Relaxed structures: CdSiBi2

In CdSiBi2, every Bi atom was replaced by P, As or Sb. Each began in the structure of CdSiBi2, and the atoms and the lattice relaxed within its symmetry.

CdSiP2 (P3m1), relaxed in LDA (VASP):
{"group": "P3m1", "cell": {"a": 3.842, "c": 6.548}, "sites": [["Cd", "1b", "1/3", "2/3", 0.5011], ["P", "1a", 0, 0, 0.3468], ["P", "1b", "1/3", "2/3", 0.8856], ["Si", "1a", 0, 0, 0.0165]]}

CdSiSb2 (P3m1), held on the lattice of CdSiBi2, relaxed in LDA (VASP):
{"group": "P3m1", "cell": {"a": 4.497, "c": 7.46}, "sites": [["Cd", "1b", "1/3", "2/3", 0.4884], ["Sb", "1a", 0, 0, 0.3646], ["Sb", "1b", "1/3", "2/3", 0.8803], ["Si", "1a", 0, 0, 0.0167]]}
